Computed properties of Si3Ge3Sn2 (Pc)

Si3Ge3Sn2 was derived from Ge3C (P3m1; itself made from Ge by substitution) by replacing C by Sn, then making a 2 + 2 superlattice of Ge and Si (11-20) planes.

r2SCAN: meta-GGA DFT (our DFT code), gave the structure
PBEsol: plane-wave DFT (our DFT code), relaxed for itself
MACE-MPA-0: machine-learned potential, relaxed for itself

Computing times, on virtual CPUs of a shared Intel Xeon (Granite Rapids) server
Method | k-points | One run
r2SCAN (our DFT code) | 5×5×4 | 3.4 min on 4 CPUs
r2SCAN (VASP) | 5×5×4 | not given
PBEsol (our DFT code) | 5×5×4 | 4.5 min on 2 CPUs
MACE-MPA-0 | n/a | under 1 s on 1 CPU
One run is the wall time to compute the 16-atom cell from scratch, at fixed geometry with those k-points, plus any analysis of its bands, orbitals and charges, which differs between methods.

The density of states is a broadened average over interpolated bands, and can be 20% or more from the value at the Fermi level itself.

{"space_group": "Pc (No. 7)", "abc_angstrom": [6.783, 8.187, 7.084], "angles": [90, 90, 90], "sites": [["Sn", "2a", 0.0681, 0.1197, 0.8376], ["Sn", "2a", 0.0606, 0.37, 0.3289], ["Si", "2a", 0.9153, 0.1218, 0.1653], ["Ge", "2a", 0.924, 0.6282, 0.1681], ["Si", "2a", 0.454, 0.1185, 0.8375], ["Ge", "2a", 0.4511, 0.3685, 0.3289], ["Si", "2a", 0.5658, 0.1193, 0.1634], ["Ge", "2a", 0.5612, 0.6306, 0.1702]]}

At 0 K, MACE-MPA-0 finds no imaginary vibration in a supercell of 32 atoms. In r2SCAN it is unstable against its elements.

Property | Method and value
Formation energy (eV/atom) | r2SCAN gives 0.117, PBEsol gives 0.106, MACE-MPA-0 gives 0.084
Volume per atom (Å³) | r2SCAN gives 24.59, PBEsol gives 24.41, MACE-MPA-0 gives 25.06
Bulk modulus (GPa) | MACE-MPA-0 gives 64
Density of states within 0.4 eV of E_F (states/eV per atom) | r2SCAN gives 0.08, PBEsol gives 0.13

It has no band gap in r2SCAN. The tight-binding model GFN1-xTB has no result, as it relaxes the crystal to another structure.